Relaxed structures: Ge4Si5C3

Hydrostatic pressure was applied to Ge4Si5C3. The atoms and the lattice relaxed at each pressure.

Ge4Si5C3 (Pm), unstable to distortion according to a learned potential, relaxed in r2SCAN (VASP):
{"group": "Pm", "cell": {"a": 6.193, "b": 3.583, "c": 8.685, "beta": 90.1}, "sites": [["C", "1a", 0.3701, 0, 0.5642], ["C", "1a", 0.6585, 0, 0.1906], ["C", "1b", 0.4919, 0.5, 0.5006], ["Ge", "1a", 0.0406, 0, 0.5047], ["Ge", "1b", 0.1649, 0.5, 0.1484], ["Ge", "1b", 0.514, 0.5, 0.272], ["Ge", "1b", 0.7914, 0.5, 0.5902], ["Si", "1a", 0.3602, 0, 0.7874], ["Si", "1a", 0.6524, 0, 0.9667], ["Si", "1a", 0.9596, 0, 0.2386], ["Si", "1b", 0.1791, 0.5, 0.8791], ["Si", "1b", 0.8173, 0.5, 0.8574]]}

Ge4Si5C3 (Pm), unstable to distortion according to a learned potential, relaxed in PBEsol (GPAW):
{"group": "Pm", "cell": {"a": 6.178, "b": 3.543, "c": 8.702, "beta": 90.08}, "sites": [["C", "1a", 0.3761, 0, 0.5608], ["C", "1a", 0.6555, 0, 0.1947], ["C", "1b", 0.4875, 0.5, 0.501], ["Ge", "1a", 0.0451, 0, 0.5061], ["Ge", "1b", 0.1652, 0.5, 0.1445], ["Ge", "1b", 0.5123, 0.5, 0.2734], ["Ge", "1b", 0.7888, 0.5, 0.591], ["Si", "1a", 0.3668, 0, 0.7833], ["Si", "1a", 0.6494, 0, 0.9723], ["Si", "1a", 0.9578, 0, 0.2394], ["Si", "1b", 0.1801, 0.5, 0.8741], ["Si", "1b", 0.8153, 0.5, 0.8595]]}

Ge4Si5C3 (Pm), unstable to distortion according to a learned potential, relaxed in GAM (VASP):
{"group": "Pm", "cell": {"a": 6.259, "b": 3.607, "c": 8.733, "beta": 90.38}, "sites": [["C", "1a", 0.3695, 0, 0.5669], ["C", "1a", 0.6593, 0, 0.1866], ["C", "1b", 0.4937, 0.5, 0.5026], ["Ge", "1a", 0.0418, 0, 0.5023], ["Ge", "1b", 0.1617, 0.5, 0.1492], ["Ge", "1b", 0.5152, 0.5, 0.2722], ["Ge", "1b", 0.792, 0.5, 0.5918], ["Si", "1a", 0.358, 0, 0.7902], ["Si", "1a", 0.6539, 0, 0.9631], ["Si", "1a", 0.9562, 0, 0.2362], ["Si", "1b", 0.179, 0.5, 0.8801], ["Si", "1b", 0.8196, 0.5, 0.8588]]}

Ge4Si5C3 (Pm), unstable to distortion according to a learned potential, relaxed in HSE06 (VASP):
{"group": "Pm", "cell": {"a": 6.18, "b": 3.568, "c": 8.658, "beta": 90.14}, "sites": [["C", "1a", 0.3703, 0, 0.5631], ["C", "1a", 0.6565, 0, 0.1915], ["C", "1b", 0.4918, 0.5, 0.5006], ["Ge", "1a", 0.0413, 0, 0.5054], ["Ge", "1b", 0.1643, 0.5, 0.1481], ["Ge", "1b", 0.5139, 0.5, 0.2722], ["Ge", "1b", 0.7904, 0.5, 0.5904], ["Si", "1a", 0.362, 0, 0.7865], ["Si", "1a", 0.6527, 0, 0.9675], ["Si", "1a", 0.9582, 0, 0.2384], ["Si", "1b", 0.1803, 0.5, 0.8781], ["Si", "1b", 0.8182, 0.5, 0.8582]]}

Ge4Si5C3 (Pm), at 4 GPa, relaxed in r2SCAN (VASP):
{"group": "Pm", "cell": {"a": 6.12, "b": 3.529, "c": 8.606, "beta": 90.06}, "sites": [["C", "1a", 0.3724, 0, 0.5628], ["C", "1a", 0.6567, 0, 0.1926], ["C", "1b", 0.4907, 0.5, 0.5005], ["Ge", "1a", 0.0424, 0, 0.5052], ["Ge", "1b", 0.165, 0.5, 0.147], ["Ge", "1b", 0.5127, 0.5, 0.2724], ["Ge", "1b", 0.7917, 0.5, 0.59], ["Si", "1a", 0.363, 0, 0.7861], ["Si", "1a", 0.6508, 0, 0.969], ["Si", "1a", 0.9592, 0, 0.2392], ["Si", "1b", 0.1792, 0.5, 0.8777], ["Si", "1b", 0.8161, 0.5, 0.8574]]}

Ge4Si5C3 (Pm), at 4 GPa, relaxed in PBEsol (GPAW):
{"group": "Pm", "cell": {"a": 6.107, "b": 3.483, "c": 8.63, "beta": 90.09}, "sites": [["C", "1a", 0.3793, 0, 0.559], ["C", "1a", 0.6542, 0, 0.1969], ["C", "1b", 0.4855, 0.5, 0.5015], ["Ge", "1a", 0.0476, 0, 0.507], ["Ge", "1b", 0.1657, 0.5, 0.1426], ["Ge", "1b", 0.5106, 0.5, 0.2744], ["Ge", "1b", 0.7888, 0.5, 0.5901], ["Si", "1a", 0.3713, 0, 0.7814], ["Si", "1a", 0.6465, 0, 0.9751], ["Si", "1a", 0.9576, 0, 0.2407], ["Si", "1b", 0.1795, 0.5, 0.8725], ["Si", "1b", 0.8135, 0.5, 0.8589]]}

Ge4Si5C3 (Pm), at 4 GPa, relaxed in GAM (VASP):
{"group": "Pm", "cell": {"a": 6.181, "b": 3.539, "c": 8.641, "beta": 90.41}, "sites": [["C", "1a", 0.3728, 0, 0.5648], ["C", "1a", 0.6568, 0, 0.1889], ["C", "1b", 0.4918, 0.5, 0.5018], ["Ge", "1a", 0.0439, 0, 0.5037], ["Ge", "1b", 0.1613, 0.5, 0.1478], ["Ge", "1b", 0.5137, 0.5, 0.2715], ["Ge", "1b", 0.7915, 0.5, 0.5918], ["Si", "1a", 0.362, 0, 0.7885], ["Si", "1a", 0.6525, 0, 0.9657], ["Si", "1a", 0.9551, 0, 0.2378], ["Si", "1b", 0.1797, 0.5, 0.8785], ["Si", "1b", 0.819, 0.5, 0.8591]]}

Ge4Si5C3 (Pm), at 4 GPa, relaxed in HSE06 (VASP):
{"group": "Pm", "cell": {"a": 6.109, "b": 3.52, "c": 8.58, "beta": 90.15}, "sites": [["C", "1a", 0.3724, 0, 0.562], ["C", "1a", 0.655, 0, 0.1934], ["C", "1b", 0.4906, 0.5, 0.5005], ["Ge", "1a", 0.0427, 0, 0.5061], ["Ge", "1b", 0.1642, 0.5, 0.1466], ["Ge", "1b", 0.5127, 0.5, 0.2724], ["Ge", "1b", 0.7907, 0.5, 0.59], ["Si", "1a", 0.3649, 0, 0.7854], ["Si", "1a", 0.6515, 0, 0.9696], ["Si", "1a", 0.958, 0, 0.2392], ["Si", "1b", 0.1804, 0.5, 0.8767], ["Si", "1b", 0.817, 0.5, 0.8581]]}

Ge4Si5C3 (Pm), at 8 GPa, relaxed in r2SCAN (VASP):
{"group": "Pm", "cell": {"a": 6.056, "b": 3.482, "c": 8.541, "beta": 90.04}, "sites": [["C", "1a", 0.3745, 0, 0.5617], ["C", "1a", 0.6553, 0, 0.1945], ["C", "1b", 0.4895, 0.5, 0.5005], ["Ge", "1a", 0.0442, 0, 0.5057], ["Ge", "1b", 0.1651, 0.5, 0.1454], ["Ge", "1b", 0.5115, 0.5, 0.2728], ["Ge", "1b", 0.7919, 0.5, 0.5897], ["Si", "1a", 0.3659, 0, 0.7849], ["Si", "1a", 0.6493, 0, 0.9713], ["Si", "1a", 0.9589, 0, 0.2399], ["Si", "1b", 0.1791, 0.5, 0.8763], ["Si", "1b", 0.8146, 0.5, 0.8574]]}

Ge4Si5C3 (Pm), at 8 GPa, relaxed in PBEsol (GPAW):
{"group": "Pm", "cell": {"a": 6.082, "b": 3.405, "c": 8.565, "beta": 90.3}, "sites": [["C", "1a", 0.3814, 0, 0.5586], ["C", "1a", 0.6545, 0, 0.1993], ["C", "1b", 0.4834, 0.5, 0.5004], ["Ge", "1a", 0.0496, 0, 0.5099], ["Ge", "1b", 0.1655, 0.5, 0.1393], ["Ge", "1b", 0.5083, 0.5, 0.2737], ["Ge", "1b", 0.7858, 0.5, 0.5891], ["Si", "1a", 0.3788, 0, 0.7812], ["Si", "1a", 0.6457, 0, 0.9783], ["Si", "1a", 0.9573, 0, 0.2433], ["Si", "1b", 0.1776, 0.5, 0.869], ["Si", "1b", 0.8121, 0.5, 0.8579]]}

Ge4Si5C3 (Pm), at 8 GPa, relaxed in GAM (VASP):
{"group": "Pm", "cell": {"a": 6.114, "b": 3.476, "c": 8.564, "beta": 90.49}, "sites": [["C", "1a", 0.3769, 0, 0.563], ["C", "1a", 0.6545, 0, 0.1915], ["C", "1b", 0.4897, 0.5, 0.5021], ["Ge", "1a", 0.0471, 0, 0.504], ["Ge", "1b", 0.1614, 0.5, 0.1454], ["Ge", "1b", 0.5119, 0.5, 0.2725], ["Ge", "1b", 0.7912, 0.5, 0.592], ["Si", "1a", 0.3658, 0, 0.7866], ["Si", "1a", 0.6503, 0, 0.9689], ["Si", "1a", 0.9543, 0, 0.2385], ["Si", "1b", 0.1797, 0.5, 0.876], ["Si", "1b", 0.8175, 0.5, 0.8596]]}

Ge4Si5C3 (Pm), at 8 GPa, relaxed in HSE06 (VASP):
{"group": "Pm", "cell": {"a": 6.045, "b": 3.477, "c": 8.515, "beta": 90.09}, "sites": [["C", "1a", 0.3734, 0, 0.5616], ["C", "1a", 0.6542, 0, 0.1955], ["C", "1b", 0.4896, 0.5, 0.5], ["Ge", "1a", 0.0438, 0, 0.5072], ["Ge", "1b", 0.164, 0.5, 0.1445], ["Ge", "1b", 0.5112, 0.5, 0.2723], ["Ge", "1b", 0.7908, 0.5, 0.5892], ["Si", "1a", 0.3684, 0, 0.7851], ["Si", "1a", 0.6509, 0, 0.9721], ["Si", "1a", 0.9584, 0, 0.2403], ["Si", "1b", 0.1799, 0.5, 0.8747], ["Si", "1b", 0.8154, 0.5, 0.8576]]}

Ge4Si5C3 (Pm), at 12 GPa, relaxed in r2SCAN (VASP):
{"group": "Pm", "cell": {"a": 5.999, "b": 3.437, "c": 8.486, "beta": 90.07}, "sites": [["C", "1a", 0.377, 0, 0.5605], ["C", "1a", 0.6544, 0, 0.1962], ["C", "1b", 0.4881, 0.5, 0.5007], ["Ge", "1a", 0.046, 0, 0.5062], ["Ge", "1b", 0.1654, 0.5, 0.1438], ["Ge", "1b", 0.5104, 0.5, 0.2733], ["Ge", "1b", 0.792, 0.5, 0.5893], ["Si", "1a", 0.3689, 0, 0.7835], ["Si", "1a", 0.6473, 0, 0.9736], ["Si", "1a", 0.9589, 0, 0.2407], ["Si", "1b", 0.1786, 0.5, 0.875], ["Si", "1b", 0.8129, 0.5, 0.8571]]}

Ge4Si5C3 (Pm), at 12 GPa, relaxed in PBEsol (GPAW):
{"group": "Pm", "cell": {"a": 6.036, "b": 3.353, "c": 8.505, "beta": 90.41}, "sites": [["C", "1a", 0.3834, 0, 0.5583], ["C", "1a", 0.6547, 0, 0.202], ["C", "1b", 0.481, 0.5, 0.5001], ["Ge", "1a", 0.0518, 0, 0.512], ["Ge", "1b", 0.1652, 0.5, 0.1357], ["Ge", "1b", 0.5058, 0.5, 0.2736], ["Ge", "1b", 0.7846, 0.5, 0.5878], ["Si", "1a", 0.3844, 0, 0.7811], ["Si", "1a", 0.6453, 0, 0.9816], ["Si", "1a", 0.9581, 0, 0.2453], ["Si", "1b", 0.1761, 0.5, 0.8653], ["Si", "1b", 0.8097, 0.5, 0.8571]]}

Ge4Si5C3 (Pm), at 12 GPa, relaxed in GAM (VASP):
{"group": "Pm", "cell": {"a": 6.048, "b": 3.425, "c": 8.499, "beta": 90.55}, "sites": [["C", "1a", 0.3795, 0, 0.5616], ["C", "1a", 0.6523, 0, 0.1937], ["C", "1b", 0.4887, 0.5, 0.5022], ["Ge", "1a", 0.0495, 0, 0.5045], ["Ge", "1b", 0.1609, 0.5, 0.1434], ["Ge", "1b", 0.51, 0.5, 0.2733], ["Ge", "1b", 0.7916, 0.5, 0.5919], ["Si", "1a", 0.3697, 0, 0.7849], ["Si", "1a", 0.6486, 0, 0.9717], ["Si", "1a", 0.9534, 0, 0.2392], ["Si", "1b", 0.1799, 0.5, 0.874], ["Si", "1b", 0.8159, 0.5, 0.8597]]}

Ge4Si5C3 (Pm), at 12 GPa, relaxed in HSE06 (VASP):
{"group": "Pm", "cell": {"a": 6.002, "b": 3.42, "c": 8.466, "beta": 90.2}, "sites": [["C", "1a", 0.3783, 0, 0.5596], ["C", "1a", 0.6539, 0, 0.1976], ["C", "1b", 0.4863, 0.5, 0.5006], ["Ge", "1a", 0.0482, 0, 0.5075], ["Ge", "1b", 0.1651, 0.5, 0.1424], ["Ge", "1b", 0.5102, 0.5, 0.2734], ["Ge", "1b", 0.7883, 0.5, 0.5893], ["Si", "1a", 0.3717, 0, 0.7831], ["Si", "1a", 0.6478, 0, 0.975], ["Si", "1a", 0.9584, 0, 0.2413], ["Si", "1b", 0.1785, 0.5, 0.8726], ["Si", "1b", 0.8134, 0.5, 0.8576]]}
